Computed properties of Mo2Co5Pt (Amm2)

This crystal was built from MoCo3 (P63/mmc) by replacing 16.7% of the Co by Pt in an ordered pattern.

Method
The DFT code relaxed the cell in r2SCAN, with the DFT code's soft PAW datasets, plane waves to 500 eV, Gaussian smearing of 0.1 eV. A copy was also relaxed with PBEsol and the machine-learned potential SevenNet-0.

Computing times, on virtual CPUs of a shared AMD EPYC server
Method | k-points | One run
r2SCAN | 9×9×10 | 3.7 min on 2 CPUs
PBEsol | 9×9×10 | 3.6 min on 1 CPU
SevenNet-0 | n/a | under 1 s on 1 CPU
PBEsol+DMFT (w2dynamics) | 8×8×8 | not given
One run is the wall time to compute the 8-atom cell from scratch, at fixed geometry with those k-points, plus any analysis of its bands, orbitals and charges, which differs between methods. DMFT's k-points and times are for primitive cells, which can have fewer atoms, and one run covers its bands and all the iterations of its loop.

r2SCAN tends to overstate a metal's moments. The density of states is a broadened average over interpolated bands, and can be 20% or more from the value at the Fermi level itself. The spins were started parallel, and another order may lie lower.

Structure
Orthorhombic, Amm2 (No. 38), with a = 4.196 Å, b = 5.234 Å, c = 8.859 Å
Pt 2b (1/2, 0, 0.163)
Co 2a (0, 0, 0.835), 4d (0, 0.254, 0.080), 4e (1/2, 0.255, 0.417)
Mo 2b (1/2, 0, 0.665), 2a (0, 0, 0.345)

Properties
Property | r2SCAN | PBEsol | SevenNet-0
Formation energy (eV/atom) | 0.037 | −0.116 | −0.159
Spin moment per atom (μB) | 0.54 | 0.16 | n/a
Volume per atom (Å³) | 12.16 | 11.81 | 12.34
Bulk modulus (GPa) | n/a | 289 | 262
Density of states within 0.4 eV of E_F (states/eV per atom) | 0.72 | 0.97 | n/a
Shear modulus (GPa) | n/a | 137 | 65
Debye temperature from elasticity (K) | n/a | 493 | 346

It has no band gap in r2SCAN. The force field EAM disagrees on the bulk modulus, giving 167 GPa. Dynamical mean-field theory (PBEsol+DMFT in w2dynamics; U = 7.3 eV and J = 0.88 eV on Co d; U = 3.2 eV and J = 0.53 eV on Mo d) describes the paramagnet at 600 K. Such results depend on U and J. The paramagnet is a Fermi liquid. It has a mass enhancement of 1.6 and no large unscreened d moment.

Stability
At 0 K, r2SCAN finds no imaginary vibration at the zone centre. In r2SCAN it is unstable against its elements.